Crystal record: CsNiAlF6 (Imma)

The starting structure is Materials Project mp-1225930.

VASP relaxed the atoms and the lattice in PBE+U, with PBE PAW potentials (F, Al, Ni_pv, Cs_sv), a 520 eV cutoff, Gaussian smearing of 0.05 eV, U = 6.2 eV on Ni d and 4×4×4 k-points along the computed cell's own vectors. r2SCAN was run once at that geometry, with no U, from the same starting spins. The spins are collinear and spin–orbit coupling is left out, so no moment has an orbital part. An atom's moment is the part within a sphere round it, so the atoms' moments needn't add up to the cell's. In a test, such moments on V to Ni lay typically 0.2 to 0.4 μB from measured ordered moments. In a test, a search of spin orders like the one below ended with antiparallel spins for three in four known antiferromagnets, and with parallel ones for seven in eight ferromagnets.

Computing times, on virtual CPUs of a shared server
Method | k-points | Work | Runs | Total CPU time
PBE+U (VASP) | 4×4×4 | 1 cell of 18 atoms, relaxed | 5 | 2.3 h
r2SCAN (VASP) | 4×4×4 | 1 cell of 18 atoms, fixed geometry | 1 | 66 min
A total includes any relaxation, mostly from another method's geometry, and further runs for band edges, spin states, other properties or references, whose cells and meshes can differ.

The PBE+U formation energy is against the pure elements, each relaxed by the same method but with no U on Ni. It includes the fitted corrections of Wang et al. (2021) that the Materials Project uses: −0.462 eV for each F and −2.541 eV for each Ni. In a test on known compounds, such values lay typically 0.05 eV per atom from measured enthalpies, and over 0.18 in one case of ten. It doesn't show whether the crystal is stable against other compounds.

The crystal is orthorhombic (Imma). Its 18-atom cell in extended XYZ format, in Å:
18
Lattice="-3.5709 3.6539 5.1053 3.5709 -3.6539 5.1053 3.5709 3.6539 -5.1053" pbc="T T T"
F 3.571 -1.827 3.053
F 0 1.827 4.291
F 5.051 -0.534 1.314
F 2.091 4.188 1.314
F 1.48 0.534 6.419
F 2.091 -0.534 1.314
F 0 5.481 2.053
F 3.571 1.827 0.815
F -1.48 4.188 3.792
F 1.48 -0.534 3.792
F 2.091 3.12 -1.314
F 1.48 4.188 3.792
Al 1.785 -1.827 2.553
Al 1.785 1.827 -2.553
Ni 0 0 5.105
Ni 3.571 0 0
Cs 3.571 1.827 3.851
Cs 0 1.827 1.254

Spin moments in μB, in the same order of atoms:
PBE+U: 0.00 0.00 −0.02 0.02 0.02 −0.02 0.00 0.00 −0.02 0.02 0.02 −0.02 0.00 0.00 1.85 −1.85 0.00 0.00
r2SCAN: 0.00 0.00 −0.03 0.03 0.03 −0.03 0.00 0.00 −0.03 0.03 0.03 −0.03 0.00 0.00 1.77 −1.77 0.00 0.00

Property | Method and value
Net spin moment of the 18-atom cell | PBE+U gives 0.00 μB, r2SCAN gives 0.00 μB
Formation energy | PBE+U gives −3.258 eV/atom
Volume | PBE+U gives 14.80 Å³ per atom

In PBE+U the state given has antiparallel spins that cancel, and a gap at the computed k-points. Its spins started with sizes of 3 μB on Ni. The crystal was first relaxed from a start with parallel spins, and one other pattern of signs was then tried at that geometry. That lay 5 meV per atom of Ni below the first state, so it was relaxed in its turn and is the one given. The first had parallel spins, with a net moment of 4.00 μB for this cell. So small a difference leaves the true order open. The relaxation kept the symmetry of the atoms and their starting spins. Any distortions of under 0.02 Å were then averaged out.